Relaxed structures: SrV2O6

Hydrostatic pressure was applied to SrV2O6. The atoms and the lattice relaxed at each pressure.

SrV2O6 (C2/m), relaxed in optB88-vdW (VASP):
{"group": "C2/m", "cell": {"a": 9.331, "b": 3.654, "c": 7.4, "beta": 110.01}, "sites": [["O", "4i", 0.0177, 0, 0.6769], ["O", "4i", 0.1841, 0.5, 0.1487], ["O", "4i", 0.1951, 0.5, 0.562], ["Sr", "2a", 0, 0, 0], ["V", "4i", 0.1816, 0, 0.6274]]}

SrV2O6 (C2/m), relaxed in rev-vdW-DF2 (CP2K):
{"group": "C2/m", "cell": {"a": 9.281, "b": 3.66, "c": 7.41, "beta": 109.82}, "sites": [["O", "4i", 0.0167, 0, 0.6753], ["O", "4i", 0.1854, 0.5, 0.1493], ["O", "4i", 0.1951, 0.5, 0.5624], ["Sr", "2a", 0, 0, 0], ["V", "4i", 0.1813, 0, 0.6272]]}

SrV2O6 (C2/m), at 2 GPa, relaxed in r2SCAN (our DFT code):
{"group": "C2/m", "cell": {"a": 9.162, "b": 3.621, "c": 7.322, "beta": 109.68}, "sites": [["O", "4i", 0.0166, 0, 0.6758], ["O", "4i", 0.1856, 0.5, 0.1499], ["O", "4i", 0.1948, 0.5, 0.5628], ["Sr", "2a", 0, 0, 0], ["V", "4i", 0.1813, 0, 0.6275]]}

SrV2O6 (C2/m), at 2 GPa, relaxed in PBEsol (our DFT code):
{"group": "C2/m", "cell": {"a": 9.146, "b": 3.616, "c": 7.278, "beta": 110.3}, "sites": [["O", "4i", 0.0153, 0, 0.6754], ["O", "4i", 0.1841, 0.5, 0.1488], ["O", "4i", 0.1943, 0.5, 0.562], ["Sr", "2a", 0, 0, 0], ["V", "4i", 0.1804, 0, 0.6258]]}

SrV2O6 (C2/m), at 2 GPa, relaxed in optB88-vdW (VASP):
{"group": "C2/m", "cell": {"a": 9.211, "b": 3.642, "c": 7.336, "beta": 109.9}, "sites": [["O", "4i", 0.0128, 0, 0.675], ["O", "4i", 0.1866, 0.5, 0.1465], ["O", "4i", 0.1936, 0.5, 0.5618], ["Sr", "2a", 0, 0, 0], ["V", "4i", 0.1797, 0, 0.6267]]}

SrV2O6 (C2/m), at 2 GPa, relaxed in rev-vdW-DF2 (CP2K):
{"group": "C2/m", "cell": {"a": 9.151, "b": 3.646, "c": 7.347, "beta": 109.56}, "sites": [["O", "4i", 0.0113, 0, 0.6735], ["O", "4i", 0.1884, 0.5, 0.1471], ["O", "4i", 0.1936, 0.5, 0.5622], ["Sr", "2a", 0, 0, 0], ["V", "4i", 0.1793, 0, 0.6266]]}

SrV2O6 (C2/m), at 4 GPa, relaxed in r2SCAN (our DFT code):
{"group": "C2/m", "cell": {"a": 9.057, "b": 3.609, "c": 7.268, "beta": 109.5}, "sites": [["O", "4i", 0.0124, 0, 0.6743], ["O", "4i", 0.1878, 0.5, 0.1479], ["O", "4i", 0.1934, 0.5, 0.5626], ["Sr", "2a", 0, 0, 0], ["V", "4i", 0.1799, 0, 0.6271]]}

SrV2O6 (C2/m), at 4 GPa, relaxed in PBEsol (our DFT code):
{"group": "C2/m", "cell": {"a": 9.037, "b": 3.604, "c": 7.224, "beta": 110.01}, "sites": [["O", "4i", 0.0113, 0, 0.6742], ["O", "4i", 0.1863, 0.5, 0.1465], ["O", "4i", 0.193, 0.5, 0.562], ["Sr", "2a", 0, 0, 0], ["V", "4i", 0.1793, 0, 0.6259]]}

SrV2O6 (C2/m), at 4 GPa, relaxed in optB88-vdW (VASP):
{"group": "C2/m", "cell": {"a": 9.103, "b": 3.63, "c": 7.284, "beta": 109.64}, "sites": [["O", "4i", 0.0091, 0, 0.6737], ["O", "4i", 0.1885, 0.5, 0.1441], ["O", "4i", 0.1924, 0.5, 0.5618], ["Sr", "2a", 0, 0, 0], ["V", "4i", 0.1788, 0, 0.6267]]}

SrV2O6 (C2/m), at 4 GPa, relaxed in rev-vdW-DF2 (CP2K):
{"group": "C2/m", "cell": {"a": 9.047, "b": 3.632, "c": 7.294, "beta": 109.28}, "sites": [["O", "4i", 0.0079, 0, 0.6725], ["O", "4i", 0.1904, 0.5, 0.1447], ["O", "4i", 0.1924, 0.5, 0.5622], ["Sr", "2a", 0, 0, 0], ["V", "4i", 0.1785, 0, 0.6269]]}

SrV2O6 (C2/m), at 6 GPa, relaxed in r2SCAN (our DFT code):
{"group": "C2/m", "cell": {"a": 8.96, "b": 3.597, "c": 7.222, "beta": 109.22}, "sites": [["O", "4i", 0.009, 0, 0.6733], ["O", "4i", 0.1897, 0.5, 0.1458], ["O", "4i", 0.1923, 0.5, 0.5626], ["Sr", "2a", 0, 0, 0], ["V", "4i", 0.179, 0, 0.6273]]}

SrV2O6 (C2/m), at 6 GPa, relaxed in PBEsol (our DFT code):
{"group": "C2/m", "cell": {"a": 8.939, "b": 3.592, "c": 7.176, "beta": 109.69}, "sites": [["O", "4i", 0.008, 0, 0.6732], ["O", "4i", 0.1881, 0.5, 0.1441], ["O", "4i", 0.192, 0.5, 0.5621], ["Sr", "2a", 0, 0, 0], ["V", "4i", 0.1786, 0, 0.6264]]}

SrV2O6 (C2/m), at 6 GPa, relaxed in optB88-vdW (VASP):
{"group": "C2/m", "cell": {"a": 9.0, "b": 3.618, "c": 7.238, "beta": 109.3}, "sites": [["O", "4i", 0.0058, 0, 0.6727], ["O", "4i", 0.1903, 0.5, 0.1419], ["O", "4i", 0.1913, 0.5, 0.562], ["Sr", "2a", 0, 0, 0], ["V", "4i", 0.1782, 0, 0.6272]]}

SrV2O6 (C2/m), at 6 GPa, relaxed in r2SCAN+D3(BJ) (our DFT code):
{"group": "C2/m", "cell": {"a": 8.898, "b": 3.59, "c": 7.197, "beta": 109.0}, "sites": [["O", "4i", 0.0071, 0, 0.6727], ["O", "4i", 0.1907, 0.5, 0.1446], ["O", "4i", 0.1916, 0.5, 0.5626], ["Sr", "2a", 0, 0, 0], ["V", "4i", 0.1787, 0, 0.6276]]}

SrV2O6 (C2/m), at 6 GPa, relaxed in rev-vdW-DF2 (CP2K):
{"group": "C2/m", "cell": {"a": 8.928, "b": 3.619, "c": 7.251, "beta": 108.76}, "sites": [["O", "4i", 0.0038, 0, 0.6714], ["O", "4i", 0.1904, 0.5, 0.5617], ["O", "4i", 0.1927, 0.5, 0.1431], ["Sr", "2a", 0, 0, 0], ["V", "4i", 0.1776, 0, 0.6271]]}
